Magnetic moments of Ag2MnGeO4 (Pc)

The starting structure is that of Na2ZnSiO4 (Pc), with Zn replaced by Mn, Si replaced by Ge, and Na replaced by Ag.

Method
VASP relaxed the atoms and the lattice in PBE+U, with PBE PAW potentials (O, Mn_pv, Ge_d, Ag), a 520 eV cutoff, Gaussian smearing of 0.05 eV, U = 3.9 eV on Mn d and 5×4×3 k-points along the computed cell's own vectors. r2SCAN was run once at that geometry, with no U, from the same starting spins. The spins are collinear and spin–orbit coupling is left out, so no moment has an orbital part. An atom's moment is the part within a sphere round it, so the atoms' moments needn't add up to the cell's. In a test, such moments on V to Ni lay typically 0.2 to 0.4 μB from measured ordered moments. In a test, a search of spin orders like the one below ended with antiparallel spins for three in four known antiferromagnets, and with parallel ones for seven in eight ferromagnets.

Computing times, on virtual CPUs of a shared server
Method | k-points | Work | Runs | Total CPU time
PBE+U (VASP) | 5×4×3 | 1 cell of 16 atoms, relaxed | 9 | 2.5 h
r2SCAN (VASP) | 5×4×3 | 1 cell of 16 atoms, fixed geometry | 1 | 39 min
A total includes any relaxation, mostly from another method's geometry, and further runs for band edges, spin states, other properties or references, whose cells and meshes can differ.

In a metal, r2SCAN tends to overstate moments. The PBE+U formation energy is against the pure elements, each relaxed by the same method but with no U on Mn. It includes the fitted corrections of Wang et al. (2021) that the Materials Project uses: −0.687 eV for each O and −1.668 eV for each Mn. In a test on known compounds, such values lay typically 0.05 eV per atom from measured enthalpies, and over 0.18 in one case of ten. It doesn't show whether the crystal is stable against other compounds.

Structure
The crystal is monoclinic, Pc (No. 7), with a = 5.761 Å, b = 5.789 Å, c = 9.127 Å, β = 128.4°. These and the sites are of the conventional cell, and the computed one has 16 atoms.

Element | Site | Position | Spin moment in PBE+U (μB) | Spin moment in r2SCAN (μB)
O | 2a | 0.7051, 0.2027, 0.5575 | 0.02 | 0.04
O | 2a | 0.0393, 0.1704, 0.9612 | 0.02 | 0.04
O | 2a | 0.4195, 0.6958, 0.2248 | 0.02 | 0.04
O | 2a | 0.8574, 0.3778, 0.2745 | 0.02 | 0.04
Mn | 2a | 0.0090, 0.1767, 0.5065 | 4.58 | 4.47
Ge | 2a | 0.7547, 0.6733, 0.2546 | 0.03 | 0.03
Ag | 2a | 0.2650, 0.3106, 0.2683 | 0.01 | 0.02
Ag | 2a | 0.4741, 0.1790, 0.9881 | 0.01 | 0.02

Results
Net spin moment of the 16-atom cell: PBE+U gives 10.00 μB, r2SCAN gives 9.98 μB
Formation energy: PBE+U gives −1.412 eV/atom
Volume: PBE+U gives 14.91 Å³ per atom

In PBE+U the state given has parallel spins, and no gap or one of under 0.1 eV. Its spins started with sizes of 5 μB on Mn. The crystal was first relaxed from a start with parallel spins, and one other pattern of signs was then tried at that geometry. The first state is the one given. The other had antiparallel spins that cancel, and lay within 1 meV per atom of Mn of it, above or below. So small a difference leaves the true order open. The relaxation kept the symmetry of the atoms and their starting spins. Any distortions of under 0.02 Å were then averaged out.